Relaxed structures: RhCoAl2

The amount of Ni in RhCoAl2 was varied, by putting it in place of one Co atom in cells of 32 and 16 atoms. In each cell the atoms and the lattice relaxed.

RhCoAl2 (P4/mmm), spin-polarized, relaxed in SCAN (VASP):
{"group": "P4/mmm", "cell": {"a": 2.913, "c": 5.723}, "sites": [["Al", "2g", 0, 0, 0.2624], ["Co", "1d", 0.5, 0.5, 0.5], ["Rh", "1c", 0.5, 0.5, 0]]}

Ni substituting for Co in RhCoAl2 (P4/mmm), 12.5% Ni, spin-polarized, relaxed in PBE (VASP):
{"group": "I4/mmm", "cell": {"a": 8.335, "c": 11.636}, "sites": [["Al", "16n", 0, 0.2494, 0.3817], ["Al", "16n", 0, 0.2519, 0.1187], ["Co", "2b", 0, 0, 0.5], ["Co", "4c", 0, 0.5, 0], ["Co", "8h", 0.2494, 0.2494, 0.5], ["Ni", "2a", 0, 0, 0], ["Rh", "4d", 0, 0.5, 0.25], ["Rh", "4e", 0, 0, 0.2486], ["Rh", "8f", 0.25, 0.25, 0.25]]}

Ni substituting for Co in RhCoAl2 (P4/mmm), 25% Ni, spin-polarized, relaxed in PBE (VASP):
{"group": "I4/mmm", "cell": {"a": 5.906, "c": 11.618}, "sites": [["Al", "16m", 0.2482, 0.2482, 0.1187], ["Co", "2a", 0, 0, 0], ["Co", "4c", 0, 0.5, 0], ["Ni", "2b", 0, 0, 0.5], ["Rh", "4d", 0, 0.5, 0.25], ["Rh", "4e", 0, 0, 0.2519]]}

Ni substituting for Co in RhCoAl2 (P4/mmm), 25% Ni, spin-polarized, relaxed in SCAN (VASP) (doubtful):
{"group": "I4/mmm", "cell": {"a": 5.819, "c": 11.552}, "sites": [["Al", "16m", 0.2482, 0.2482, 0.1198], ["Co", "2a", 0, 0, 0], ["Co", "4c", 0, 0.5, 0], ["Ni", "2b", 0, 0, 0.5], ["Rh", "4d", 0, 0.5, 0.25], ["Rh", "4e", 0, 0, 0.2516]]}
